Relaxed structures: ZnPo

The crystal structure of ZnPo was changed from zinc blende to wurtzite or rocksalt. The composition was held, and the atoms and the lattice relaxed within each structure's symmetry.

ZnPo (F-43m), relaxed in r2SCAN (our DFT code):
{"group": "F-43m", "cell": {"a": 6.326}, "sites": [["Po", "4c", 0.25, 0.25, 0.25], ["Zn", "4a", 0, 0, 0]]}

ZnPo (F-43m), relaxed in PBEsol (our DFT code):
{"group": "F-43m", "cell": {"a": 6.281}, "sites": [["Po", "4c", 0.25, 0.25, 0.25], ["Zn", "4a", 0, 0, 0]]}

ZnPo (F-43m), relaxed in GAM (VASP):
{"group": "F-43m", "cell": {"a": 6.599}, "sites": [["Po", "4c", 0.25, 0.25, 0.25], ["Zn", "4a", 0, 0, 0]]}

ZnPo (F-43m), relaxed in PBEsol+SOC (VASP):
{"group": "F-43m", "cell": {"a": 6.317}, "sites": [["Po", "4c", 0.25, 0.25, 0.25], ["Zn", "4a", 0, 0, 0]]}

ZnPo (F-43m), relaxed in r2SCAN+SOC (our DFT code):
{"group": "F-43m", "cell": {"a": 6.355}, "sites": [["Po", "4c", 0.25, 0.25, 0.25], ["Zn", "4a", 0, 0, 0]]}

ZnPo (F-43m), relaxed in B3PW91 (VASP):
{"group": "F-43m", "cell": {"a": 6.348}, "sites": [["Po", "4c", 0.25, 0.25, 0.25], ["Zn", "4a", 0, 0, 0]]}

ZnPo (F-43m), relaxed in LDA (SIESTA):
{"group": "F-43m", "cell": {"a": 6.267}, "sites": [["Po", "4c", 0.25, 0.25, 0.25], ["Zn", "4a", 0, 0, 0]]}

ZnPo (P63mc), relaxed in PBEsol (our DFT code):
{"group": "P6_3mc", "cell": {"a": 4.43, "c": 7.293}, "sites": [["Po", "2b", "1/3", "2/3", 0.3748], ["Zn", "2b", "1/3", "2/3", 0.0012]]}

ZnPo (P63mc), relaxed in GAM (VASP):
{"group": "P6_3mc", "cell": {"a": 4.654, "c": 7.677}, "sites": [["Po", "2b", "1/3", "2/3", 0.3747], ["Zn", "2b", "1/3", "2/3", 0.0013]]}

ZnPo (P63mc), relaxed in PBEsol+SOC (VASP):
{"group": "P6_3mc", "cell": {"a": 4.454, "c": 7.334}, "sites": [["Po", "2b", "1/3", "2/3", 0.3748], ["Zn", "2b", "1/3", "2/3", 0.0012]]}

ZnPo (P63mc), relaxed in B3PW91 (VASP):
{"group": "P6_3mc", "cell": {"a": 4.489, "c": 7.357}, "sites": [["Po", "2b", "1/3", "2/3", 0.3753], ["Zn", "2b", "1/3", "2/3", 0.0007]]}

ZnPo (P63mc), relaxed in HSE06 (our DFT code):
{"group": "P6_3mc", "cell": {"a": 4.483, "c": 7.372}, "sites": [["Po", "2b", "1/3", "2/3", 0.375], ["Zn", "2b", "1/3", "2/3", 0.001]]}

ZnPo (P63mc), relaxed in LDA (SIESTA):
{"group": "P6_3mc", "cell": {"a": 4.426, "c": 7.256}, "sites": [["Po", "2b", "1/3", "2/3", 0.3753], ["Zn", "2b", "1/3", "2/3", 0.0007]]}

ZnPo (Fm-3m), relaxed in PBEsol (our DFT code):
{"group": "Fm-3m", "cell": {"a": 5.841}, "sites": [["Po", "4b", 0, 0, 0.5], ["Zn", "4a", 0, 0, 0]]}

ZnPo (Fm-3m), relaxed in GAM (VASP):
{"group": "Fm-3m", "cell": {"a": 6.216}, "sites": [["Po", "4b", 0, 0, 0.5], ["Zn", "4a", 0, 0, 0]]}

ZnPo (Fm-3m), relaxed in PBEsol+SOC (VASP):
{"group": "Fm-3m", "cell": {"a": 5.886}, "sites": [["Po", "4b", 0, 0, 0.5], ["Zn", "4a", 0, 0, 0]]}

ZnPo (Fm-3m), relaxed in r2SCAN+SOC (our DFT code):
{"group": "Fm-3m", "cell": {"a": 5.957}, "sites": [["Po", "4b", 0, 0, 0.5], ["Zn", "4a", 0, 0, 0]]}

ZnPo (Fm-3m), relaxed in HSE06 (our DFT code):
{"group": "Fm-3m", "cell": {"a": 5.921}, "sites": [["Po", "4b", 0, 0, 0.5], ["Zn", "4a", 0, 0, 0]]}

ZnPo (Fm-3m), relaxed in LDA (SIESTA):
{"group": "Fm-3m", "cell": {"a": 5.806}, "sites": [["Po", "4b", 0, 0, 0.5], ["Zn", "4a", 0, 0, 0]]}
